Relaxed structures: PbSi5

A uniaxial stress strained PbSi5 along [0001]. Positive strain is tensile. The atoms and the rest of the lattice relaxed, so that the only stress is the imposed one.

PbSi5 (P3m1), -2.4% uniaxial strain along [0001], relaxed in PBEsol (GPAW):
{"group": "P3m1", "cell": {"a": 4.011, "c": 9.65}, "sites": [["Pb", "1a", 0, 0, 0.1702], ["Si", "1a", 0, 0, 0.4409], ["Si", "1b", "1/3", "2/3", 0.5089], ["Si", "1b", "1/3", "2/3", 0.7507], ["Si", "1c", "2/3", "1/3", 0.0594], ["Si", "1c", "2/3", "1/3", 0.8199]]}

PbSi5 (P3m1), -1.2% uniaxial strain along [0001], relaxed in PBEsol (GPAW):
{"group": "P3m1", "cell": {"a": 4.0, "c": 9.769}, "sites": [["Pb", "1a", 0, 0, 0.1709], ["Si", "1a", 0, 0, 0.4401], ["Si", "1b", "1/3", "2/3", 0.5097], ["Si", "1b", "1/3", "2/3", 0.75], ["Si", "1c", "2/3", "1/3", 0.0586], ["Si", "1c", "2/3", "1/3", 0.8207]]}

PbSi5 (P3m1), +1.2% uniaxial strain along [0001], relaxed in PBEsol (GPAW):
{"group": "P3m1", "cell": {"a": 3.977, "c": 10.006}, "sites": [["Pb", "1a", 0, 0, 0.1723], ["Si", "1a", 0, 0, 0.439], ["Si", "1b", "1/3", "2/3", 0.5113], ["Si", "1b", "1/3", "2/3", 0.7486], ["Si", "1c", "2/3", "1/3", 0.0567], ["Si", "1c", "2/3", "1/3", 0.8221]]}

PbSi5 (P3m1), +2.4% uniaxial strain along [0001], relaxed in PBEsol (GPAW):
{"group": "P3m1", "cell": {"a": 3.964, "c": 10.125}, "sites": [["Pb", "1a", 0, 0, 0.1732], ["Si", "1a", 0, 0, 0.4388], ["Si", "1b", "1/3", "2/3", 0.5123], ["Si", "1b", "1/3", "2/3", 0.7479], ["Si", "1c", "2/3", "1/3", 0.0553], ["Si", "1c", "2/3", "1/3", 0.8226]]}

PbSi5 (P3m1), +2.4% uniaxial strain along [0001], other dimensions held, relaxed in PBEsol (GPAW):
{"group": "P3m1", "cell": {"a": 3.989, "c": 10.125}, "sites": [["Pb", "1a", 0, 0, 0.1722], ["Si", "1a", 0, 0, 0.4387], ["Si", "1b", "1/3", "2/3", 0.512], ["Si", "1b", "1/3", "2/3", 0.7482], ["Si", "1c", "2/3", "1/3", 0.0561], ["Si", "1c", "2/3", "1/3", 0.8227]]}
